Relaxed structures: TaWS4

In strained TaWS4, one Ta atom in 4 was replaced by V, Cr or Nb. All runs used one cell of 24 atoms, in which the atoms and the lattice normal to the strained plane relaxed.

V substituting for Ta in TaWS4 (P-6m2), under +1% of biaxial strain in the (0001) plane, 1 in 4, spin-polarized, relaxed in PBE+D3(BJ) (VASP):
{"group": "P-6m2", "cell": {"a": 6.52, "c": 11.945}, "sites": [["S", "2g", 0, 0, 0.3715], ["S", "2i", "2/3", "1/3", 0.1307], ["S", "6n", 0, 0.5, 0.3714], ["S", "6n", 0.1622, 0.3244, 0.1295], ["Ta", "3j", 0.0039, 0.5019, 0], ["V", "1a", 0, 0, 0], ["W", "1f", "2/3", "1/3", 0.5], ["W", "3k", 0.1667, 0.3333, 0.5]]}

Cr substituting for Ta in TaWS4 (P-6m2), under +1% of biaxial strain in the (0001) plane, 1 in 4, spin-polarized, relaxed in PBE+D3(BJ) (VASP):
{"group": "P-6m2", "cell": {"a": 6.52, "c": 11.937}, "sites": [["Cr", "1a", 0, 0, 0], ["S", "2g", 0, 0, 0.3714], ["S", "2i", "2/3", "1/3", 0.1317], ["S", "6n", 0.0001, 0.5001, 0.3713], ["S", "6n", 0.1606, 0.3212, 0.1277], ["Ta", "3j", 0.0001, 0.5001, 0], ["W", "1f", "2/3", "1/3", 0.5], ["W", "3k", 0.1666, 0.3332, 0.5]]}

Nb substituting for Ta in TaWS4 (P-6m2), under +1% of biaxial strain in the (0001) plane, 1 in 4, relaxed in PBE+D3(BJ) (VASP):
{"group": "P-6m2", "cell": {"a": 6.52, "c": 11.993}, "sites": [["Nb", "1a", 0, 0, 0], ["S", "2g", 0, 0, 0.372], ["S", "2i", "2/3", "1/3", 0.1298], ["S", "6n", 0.1665, 0.3329, 0.1322], ["S", "6n", 0.5, 0.0001, 0.372], ["Ta", "3j", 0.0051, 0.5025, 0], ["W", "1f", "2/3", "1/3", 0.5], ["W", "3k", 0.1667, 0.3334, 0.5]]}
